Relaxed structures: CdSn2S3

The Cd and Sn atoms of CdSn2S3 were arranged in different patterns on the sites that they share. All patterns used one cell of 12 atoms with 6 of these sites, and the atoms and the lattice relaxed.

CdSn2S3 (I4/mmm), I4/mmm order, relaxed in r2SCAN+rVV10 (VASP):
{"group": "I4/mmm", "cell": {"a": 4.051, "c": 16.978}, "sites": [["Cd", "2a", 0, 0, 0], ["S", "2b", 0, 0, 0.5], ["S", "4e", 0, 0, 0.154], ["Sn", "4e", 0, 0, 0.3403]]}

CdSn2S3 (I4/mmm), I4/mmm order, relaxed in rev-vdW-DF2 (VASP):
{"group": "I4/mmm", "cell": {"a": 4.069, "c": 16.983}, "sites": [["Cd", "2a", 0, 0, 0], ["S", "2b", 0, 0, 0.5], ["S", "4e", 0, 0, 0.1561], ["Sn", "4e", 0, 0, 0.3389]]}

CdSn2S3 (Cmmm), relaxed in r2SCAN+rVV10 (VASP):
{"group": "Cmmm", "cell": {"a": 5.68, "b": 16.936, "c": 5.678}, "sites": [["Cd", "4i", 0, 0.1666, 0], ["S", "2a", 0, 0, 0], ["S", "2c", 0, 0.5, 0.5], ["S", "4i", 0, 0.3281, 0], ["S", "4j", 0, 0.1659, 0.5], ["Sn", "2b", 0, 0.5, 0], ["Sn", "2d", 0, 0, 0.5], ["Sn", "4j", 0, 0.3312, 0.5]]}

CdSn2S3 (Cmmm), relaxed in rev-vdW-DF2 (VASP):
{"group": "Cmmm", "cell": {"a": 5.71, "b": 17.036, "c": 5.707}, "sites": [["Cd", "4i", 0, 0.1667, 0], ["S", "2a", 0, 0, 0], ["S", "2c", 0, 0.5, 0.5], ["S", "4i", 0, 0.3284, 0], ["S", "4j", 0, 0.1658, 0.5], ["Sn", "2b", 0, 0.5, 0], ["Sn", "2d", 0, 0, 0.5], ["Sn", "4j", 0, 0.3312, 0.5]]}

CdSn2S3 (Cmcm), relaxed in rev-vdW-DF2 (VASP):
{"group": "Cmcm", "cell": {"a": 5.754, "b": 16.907, "c": 5.74}, "sites": [["Cd", "4c", 0, 0.4184, 0.75], ["S", "4c", 0, 0.0831, 0.25], ["S", "4c", 0, 0.2608, 0.75], ["S", "4c", 0, 0.4244, 0.25], ["Sn", "4c", 0, 0.0802, 0.75], ["Sn", "4c", 0, 0.2506, 0.25]]}
